Crystal record: Ta5W2C7 (R-3m)

The starting structure is that of TaC (Fm-3m), with 2/7 of the Ta replaced by W in one ordered arrangement.

How was it computed?
Structure relaxed by r2SCAN in our DFT code. Relaxed separately: PBE (our DFT code).

Computing times, on virtual CPUs of a shared Intel Xeon (Granite Rapids) server
Method | k-points | One run
r2SCAN (our DFT code) | 12×12×12 | 3 min on 4 CPUs
r2SCAN (VASP) | 12×12×12 | not given
PBE (our DFT code) | 12×12×12 | 3.9 min on 2 CPUs
One run is the wall time to compute the 14-atom cell from scratch, at fixed geometry with those k-points, plus any analysis of its bands, orbitals and charges, which differs between methods.

A machine-learned potential finds that this structure, once disturbed, distorts and gains at least 6 meV per atom. The density of states is a broadened average over interpolated bands, and can be 20% or more from the value at the Fermi level itself. The formation energy's elemental references include diamond-cubic C. The k-mesh alone can make changes of about 3% in the density of states, so its trend here is hardly resolved.

Where are the atoms?
The crystal is trigonal (R-3m). Its primitive cell in POSCAR format:
Ta5W2C7
1.0
-2.7164 0 1.5683
2.7164 0 1.5683
0.9055 17.91 -1.5683
C Ta W
7 5 2
Direct
0.5742 0.2871 0.8613
0.1448 0.5724 0.7173
0.7148 0.8574 0.5721
0.2852 0.1426 0.4279
0.8552 0.4276 0.2827
0.4258 0.7129 0.1387
0 0 0
0.86 0.93 0.79
0.4291 0.2145 0.6436
0 0.5 0.5
0.5709 0.7855 0.3564
0.14 0.07 0.21
0.2848 0.6424 0.9271
0.7152 0.3576 0.0729

What does the calculation predict?
Property | Method and value
Formation energy (eV/atom) | r2SCAN gives −0.457, PBE gives −0.406
Volume per atom (Å³) | r2SCAN gives 10.90, PBE gives 11.00
Bulk modulus (GPa) | PBE gives 334
Density of states within 0.4 eV of E_F (states/eV per atom) | r2SCAN gives 0.34, PBE gives 0.37

It has no band gap in r2SCAN, and the states at the Fermi level are mainly Ta d and W d.

What is known of its stability?
At 0 K, PBE finds no imaginary vibration at the zone centre, though the machine-learned potential PET-OMat-S finds it unstable, with imaginary vibration in a supercell of 56 atoms (down to 104i cm⁻¹).